Crystal record: La3Ge7 (Cmmm)

The starting structure is that of La3Sn7 (Cmmm), with Sn replaced by Ge.

How was it computed?
PBEsol: plane-wave DFT (our DFT code), gave the structure
PET-MAD-S 1.6: machine-learned potential, relaxed for itself

Computing times, on virtual CPUs of a shared Intel Xeon (Granite Rapids) server
Method | k-points | One run
PBEsol (our DFT code) | 7×7×7 | 2.5 min on 1 CPU
r2SCAN+rVV10 (VASP) | 7×7×7 | not given
PET-MAD-S 1.6 | n/a | under 1 s on 1 CPU
One run is the wall time to compute the 10-atom cell from scratch, at fixed geometry with those k-points, plus any analysis of its bands, orbitals and charges, which differs between methods.

A machine-learned potential finds that this structure, once disturbed, distorts and gains at least 21 meV per atom. The density of states is a broadened average over interpolated bands, and can be 20% or more from the value at the Fermi level itself.

Where are the atoms?
The crystal is orthorhombic (Cmmm). Its primitive cell in JSON:
{"lattice_angstrom": [[4.1594, 0.0, 0.0], [0.0, 0.0, 4.3084], [2.0797, -12.5936, 0.0]], "species": ["Ge", "Ge", "Ge", "Ge", "Ge", "Ge", "Ge", "La", "La", "La"], "fractional": [[0.7188, 0.5, 0.5624], [0.2812, 0.5, 0.4376], [0.5906, 0.0, 0.8189], [0.4094, 0.0, 0.1811], [0.9092, 0.5, 0.1816], [0.0908, 0.5, 0.8184], [0.5, 0.5, 0.0], [0.8199, 0.0, 0.3601], [0.1801, 0.0, 0.6399], [0.0, 0.0, 0.0]]}

What does the calculation predict?
Method | Formation energy (eV/atom) | Volume per atom (Å³) | Density of states at E_F (states/eV per atom)
PBEsol | −0.594 | 22.57 | 0.50
PET-MAD-S 1.6 | −0.597 | 23.36 | n/a

It has no band gap in PBEsol, and the states at the Fermi level are mainly Ge p and La d.

What is known of its stability?
At 0 K, PET-MAD-S 1.6 finds it unstable, with imaginary vibration at the zone centre (down to 92i cm⁻¹).